Crystal record: Ti4Ni3Ag5Al4 (P-43m)

This crystal was built from TiCu2Al (Fm-3m) by replacing Cu by Ag, then replacing 37.5% of the Ag by Ni in an ordered pattern.

Method
r2SCAN: meta-GGA DFT (our DFT code), gave the structure
HSE06: hybrid DFT (our DFT code), relaxed for itself

Computing times, on virtual CPUs of a shared AMD EPYC server
Method | k-points | One run
r2SCAN (our DFT code) | 5×5×5 | 57 s on 1 CPU
r2SCAN (VASP) | 5×5×5 | not given
r2SCAN+rVV10 (our DFT code) | 5×5×5 | 46 s on 1 CPU
HSE06 (our DFT code) | 5×5×5 | 2.6 min on 8 CPUs
One run is the wall time to compute the 16-atom cell from scratch, at fixed geometry with those k-points, plus any analysis of its bands, orbitals and charges, which differs between methods.

The properties listed below are for a state with no moment on Ni. HSE06 tends to make a metal's bands too wide and its moments too large, so a GGA is often nearer to measurement. The density of states is a broadened average over interpolated bands, and can be 20% or more from the value at the Fermi level itself.

Properties
Formation energy (eV/atom): r2SCAN gives −0.229, HSE06 gives −0.215
Volume per atom (Å³): r2SCAN gives 14.94, HSE06 gives 14.98
Density of states within 0.4 eV of E_F (states/eV per atom): r2SCAN gives 0.48, HSE06 gives 0.33

It has no band gap in r2SCAN, and the states at the Fermi level are mainly Ti d and Ni d. It has none in HSE06 either. The force field EAM disagrees on the volume per atom, giving 16.71 Å³. VdW-DF2 in the program VASP disagrees on the volume per atom, giving 16.26 Å³.

Stability
At 0 K, PBEsol in our DFT code finds no imaginary vibration at the zone centre, though the machine-learned potential SevenNet-0 finds it unstable, with imaginary vibration at the zone centre (down to 58i cm⁻¹). Its r2SCAN energy of mixing from TiAg2Al and TiNi2Al in the Fm-3m structure is +55 meV/atom.

Structure
The crystal is cubic (P-43m). Its primitive cell in extended XYZ format, in Å:
16
Lattice="0 6.2067 0 6.2067 0 0 0 0 -6.2067" pbc="T T T"
Al 3.072 3.072 -3.072
Al 0.031 3.072 -0.031
Al 3.072 0.031 -0.031
Al 0.031 0.031 -3.072
Ti 0.048 0.048 -0.048
Ti 3.056 0.048 -3.056
Ti 0.048 3.056 -3.056
Ti 3.056 3.056 -0.048
Ni 1.552 1.552 -4.655
Ni 4.655 1.552 -1.552
Ni 1.552 4.655 -1.552
Ag 4.655 4.655 -4.655
Ag 4.655 4.655 -1.552
Ag 1.552 4.655 -4.655
Ag 4.655 1.552 -4.655
Ag 1.552 1.552 -1.552